Crystal record: YScSb (I4/mmm)

This crystal was modelled from NdScSb (I4/mmm) by replacing Nd by Pr, then replacing Pr by Y.

Structure relaxed by PBEsol in our DFT code. Also run on that structure: the hybrid HSE06 (our DFT code) and r2SCAN+SOC (VASP). Relaxed separately: the machine-learned potential PET-OMat-S.

Computing times, on virtual CPUs of a shared AMD EPYC server
Method | k-points | One run
PBEsol (our DFT code) | 8×8×8 | 28 s on 1 CPU
r2SCAN+SOC (VASP) | 8×8×8 | not given
r2SCAN (VASP) | 8×8×8 | not given
HSE06 (our DFT code) | 7×7×7 | 3.2 min on 6 CPUs
PET-OMat-S | n/a | under 1 s on 1 CPU
One run is the wall time to compute the 6-atom cell from scratch, at fixed geometry with those k-points, plus any analysis of its bands, orbitals and charges, which differs between methods.

HSE06 tends to make a metal's bands too wide and its moments too large, so a GGA is often nearer to measurement. The density of states is a broadened average over interpolated bands, and can be 20% or more from the value at the Fermi level itself.

Formation energy (eV/atom): PBEsol gives −0.911, PET-OMat-S gives −0.852
Volume per atom (Å³): PBEsol gives 24.82, PET-OMat-S gives 25.82
Bulk modulus (GPa): PBEsol gives 75, PET-OMat-S gives 68
Density of states at E_F (states/eV per atom): PBEsol gives 1.38, HSE06 gives 0.80, r2SCAN+SOC gives 1.19
Shear modulus (GPa): PBEsol gives 42, PET-OMat-S gives 40
Debye temperature from elasticity (K): PBEsol gives 309, PET-OMat-S gives 303
Highest phonon at Γ (cm⁻¹): PBEsol gives 244, PET-OMat-S gives 223

It has no band gap in PBEsol, and the states at the Fermi level are mainly Sc d and Y d. It has none in HSE06 either.

At 0 K, PBEsol finds no imaginary vibration at the zone centre.

data_YScSb
_symmetry_space_group_name_H-M 'I4/mmm'
_symmetry_Int_Tables_number 139
_cell_length_a 4.294
_cell_length_b 4.294
_cell_length_c 16.156
_cell_angle_alpha 90
_cell_angle_beta 90
_cell_angle_gamma 90
loop_
_atom_site_label
_atom_site_fract_x
_atom_site_fract_y
_atom_site_fract_z
Sc1 0 0.5 0
Sb1 0 0 0.3692
Y1 0 0 0.176